Relaxed structures: NbWRu6Si4

Hydrostatic pressure was applied to NbWRu6Si4. The atoms and the lattice relaxed at each pressure.

NbWRu6Si4 (I4/mmm), relaxed in rev-vdW-DF2 (VASP):
{"group": "I4/mmm", "cell": {"a": 4.106, "c": 19.096}, "sites": [["Nb", "2a", 0, 0, 0], ["Ru", "4d", 0, 0.5, 0.25], ["Ru", "8g", 0, 0.5, 0.098], ["Si", "4e", 0, 0, 0.1703], ["Si", "4e", 0, 0, 0.3288], ["W", "2b", 0, 0, 0.5]]}

NbWRu6Si4 (I4/mmm), relaxed in optPBE-vdW (VASP):
{"group": "I4/mmm", "cell": {"a": 4.131, "c": 19.239}, "sites": [["Nb", "2a", 0, 0, 0], ["Ru", "4d", 0, 0.5, 0.25], ["Ru", "8g", 0, 0.5, 0.0983], ["Si", "4e", 0, 0, 0.1702], ["Si", "4e", 0, 0, 0.3287], ["W", "2b", 0, 0, 0.5]]}

NbWRu6Si4 (I4/mmm), at 2 GPa, relaxed in PBEsol (our DFT code):
{"group": "I4/mmm", "cell": {"a": 4.069, "c": 18.931}, "sites": [["Nb", "2a", 0, 0, 0], ["Ru", "4d", 0, 0.5, 0.25], ["Ru", "8g", 0, 0.5, 0.0982], ["Si", "4e", 0, 0, 0.1704], ["Si", "4e", 0, 0, 0.3287], ["W", "2b", 0, 0, 0.5]]}

NbWRu6Si4 (I4/mmm), at 2 GPa, relaxed in optPBE-vdW (VASP):
{"group": "I4/mmm", "cell": {"a": 4.12, "c": 19.189}, "sites": [["Nb", "2a", 0, 0, 0], ["Ru", "4d", 0, 0.5, 0.25], ["Ru", "8g", 0, 0.5, 0.0982], ["Si", "4e", 0, 0, 0.1703], ["Si", "4e", 0, 0, 0.3287], ["W", "2b", 0, 0, 0.5]]}

NbWRu6Si4 (I4/mmm), at 2 GPa, relaxed in r2SCAN (our DFT code):
{"group": "I4/mmm", "cell": {"a": 4.076, "c": 19.013}, "sites": [["Nb", "2a", 0, 0, 0], ["Ru", "4d", 0, 0.5, 0.25], ["Ru", "8g", 0, 0.5, 0.0988], ["Si", "4e", 0, 0, 0.1706], ["Si", "4e", 0, 0, 0.3286], ["W", "2b", 0, 0, 0.5]]}

NbWRu6Si4 (I4/mmm), at 2 GPa, relaxed in HISS (our DFT code):
{"group": "I4/mmm", "cell": {"a": 4.037, "c": 18.899}, "sites": [["Nb", "2a", 0, 0, 0], ["Ru", "4d", 0, 0.5, 0.25], ["Ru", "8g", 0, 0.5, 0.0997], ["Si", "4e", 0, 0, 0.1706], ["Si", "4e", 0, 0, 0.3288], ["W", "2b", 0, 0, 0.5]]}

NbWRu6Si4 (I4/mmm), at 2 GPa, relaxed in rev-vdW-DF2 (CP2K):
{"group": "I4/mmm", "cell": {"a": 4.103, "c": 19.061}, "sites": [["Nb", "2a", 0, 0, 0], ["Ru", "4d", 0, 0.5, 0.25], ["Ru", "8g", 0, 0.5, 0.0978], ["Si", "4e", 0, 0, 0.1702], ["Si", "4e", 0, 0, 0.3289], ["W", "2b", 0, 0, 0.5]]}

NbWRu6Si4 (I4/mmm), at 4 GPa, relaxed in PBEsol (our DFT code):
{"group": "I4/mmm", "cell": {"a": 4.06, "c": 18.887}, "sites": [["Nb", "2a", 0, 0, 0], ["Ru", "4d", 0, 0.5, 0.25], ["Ru", "8g", 0, 0.5, 0.0981], ["Si", "4e", 0, 0, 0.1705], ["Si", "4e", 0, 0, 0.3287], ["W", "2b", 0, 0, 0.5]]}

NbWRu6Si4 (I4/mmm), at 4 GPa, relaxed in optPBE-vdW (VASP):
{"group": "I4/mmm", "cell": {"a": 4.11, "c": 19.139}, "sites": [["Nb", "2a", 0, 0, 0], ["Ru", "4d", 0, 0.5, 0.25], ["Ru", "8g", 0, 0.5, 0.0982], ["Si", "4e", 0, 0, 0.1703], ["Si", "4e", 0, 0, 0.3287], ["W", "2b", 0, 0, 0.5]]}

NbWRu6Si4 (I4/mmm), at 4 GPa, relaxed in r2SCAN (our DFT code):
{"group": "I4/mmm", "cell": {"a": 4.067, "c": 18.97}, "sites": [["Nb", "2a", 0, 0, 0], ["Ru", "4d", 0, 0.5, 0.25], ["Ru", "8g", 0, 0.5, 0.0988], ["Si", "4e", 0, 0, 0.1706], ["Si", "4e", 0, 0, 0.3286], ["W", "2b", 0, 0, 0.5]]}

NbWRu6Si4 (I4/mmm), at 4 GPa, relaxed in HISS (our DFT code):
{"group": "I4/mmm", "cell": {"a": 4.028, "c": 18.861}, "sites": [["Nb", "2a", 0, 0, 0], ["Ru", "4d", 0, 0.5, 0.25], ["Ru", "8g", 0, 0.5, 0.0997], ["Si", "4e", 0, 0, 0.1706], ["Si", "4e", 0, 0, 0.3288], ["W", "2b", 0, 0, 0.5]]}

NbWRu6Si4 (I4/mmm), at 4 GPa, relaxed in rev-vdW-DF2 (CP2K):
{"group": "I4/mmm", "cell": {"a": 4.093, "c": 19.015}, "sites": [["Nb", "2a", 0, 0, 0], ["Ru", "4d", 0, 0.5, 0.25], ["Ru", "8g", 0, 0.5, 0.0978], ["Si", "4e", 0, 0, 0.1702], ["Si", "4e", 0, 0, 0.3289], ["W", "2b", 0, 0, 0.5]]}

NbWRu6Si4 (I4/mmm), at 6 GPa, relaxed in PBEsol (our DFT code):
{"group": "I4/mmm", "cell": {"a": 4.051, "c": 18.845}, "sites": [["Nb", "2a", 0, 0, 0], ["Ru", "4d", 0, 0.5, 0.25], ["Ru", "8g", 0, 0.5, 0.0981], ["Si", "4e", 0, 0, 0.1705], ["Si", "4e", 0, 0, 0.3287], ["W", "2b", 0, 0, 0.5]]}

NbWRu6Si4 (I4/mmm), at 6 GPa, relaxed in rev-vdW-DF2 (VASP):
{"group": "I4/mmm", "cell": {"a": 4.078, "c": 18.961}, "sites": [["Nb", "2a", 0, 0, 0], ["Ru", "4d", 0, 0.5, 0.25], ["Ru", "8g", 0, 0.5, 0.098], ["Si", "4e", 0, 0, 0.1704], ["Si", "4e", 0, 0, 0.3288], ["W", "2b", 0, 0, 0.5]]}

NbWRu6Si4 (I4/mmm), at 6 GPa, relaxed in optPBE-vdW (VASP):
{"group": "I4/mmm", "cell": {"a": 4.1, "c": 19.092}, "sites": [["Nb", "2a", 0, 0, 0], ["Ru", "4d", 0, 0.5, 0.25], ["Ru", "8g", 0, 0.5, 0.0982], ["Si", "4e", 0, 0, 0.1703], ["Si", "4e", 0, 0, 0.3287], ["W", "2b", 0, 0, 0.5]]}

NbWRu6Si4 (I4/mmm), at 6 GPa, relaxed in r2SCAN (our DFT code):
{"group": "I4/mmm", "cell": {"a": 4.059, "c": 18.923}, "sites": [["Nb", "2a", 0, 0, 0], ["Ru", "4d", 0, 0.5, 0.25], ["Ru", "8g", 0, 0.5, 0.0988], ["Si", "4e", 0, 0, 0.1706], ["Si", "4e", 0, 0, 0.3286], ["W", "2b", 0, 0, 0.5]]}

NbWRu6Si4 (I4/mmm), at 6 GPa, relaxed in HSE06 (our DFT code):
{"group": "I4/mmm", "cell": {"a": 4.039, "c": 18.868}, "sites": [["Nb", "2a", 0, 0, 0], ["Ru", "4d", 0, 0.5, 0.25], ["Ru", "8g", 0, 0.5, 0.0991], ["Si", "4e", 0, 0, 0.1705], ["Si", "4e", 0, 0, 0.3287], ["W", "2b", 0, 0, 0.5]]}

NbWRu6Si4 (I4/mmm), at 6 GPa, relaxed in HISS (our DFT code):
{"group": "I4/mmm", "cell": {"a": 4.021, "c": 18.822}, "sites": [["Nb", "2a", 0, 0, 0], ["Ru", "4d", 0, 0.5, 0.25], ["Ru", "8g", 0, 0.5, 0.0997], ["Si", "4e", 0, 0, 0.1706], ["Si", "4e", 0, 0, 0.3288], ["W", "2b", 0, 0, 0.5]]}
